Relaxed structures: Ti3VSi8

In Ti3VSi8, every V atom was replaced by Nb, Mo or Ta. Each began in the structure of Ti3VSi8, and the atoms and the lattice relaxed within its symmetry.

Ti3MoSi8 (C222), relaxed in PBEsol (GPAW):
{"group": "C222", "cell": {"a": 8.156, "b": 8.511, "c": 4.722}, "sites": [["Mo", "2d", 0, 0, 0.5], ["Si", "4e", 0.1646, 0, 0], ["Si", "4f", 0.1617, 0.5, 0.5], ["Si", "8l", 0.0907, 0.2494, 0.7523], ["Ti", "2b", 0, 0.5, 0], ["Ti", "4k", 0.25, 0.25, 0.2505]]}

Ti3TaSi8 (C222), relaxed in PBEsol (GPAW):
{"group": "C222", "cell": {"a": 8.214, "b": 8.539, "c": 4.778}, "sites": [["Si", "4e", 0.165, 0, 0], ["Si", "4f", 0.1613, 0.5, 0.5], ["Si", "8l", 0.0897, 0.2518, 0.7548], ["Ta", "2d", 0, 0, 0.5], ["Ti", "2b", 0, 0.5, 0], ["Ti", "4k", 0.25, 0.25, 0.2526]]}
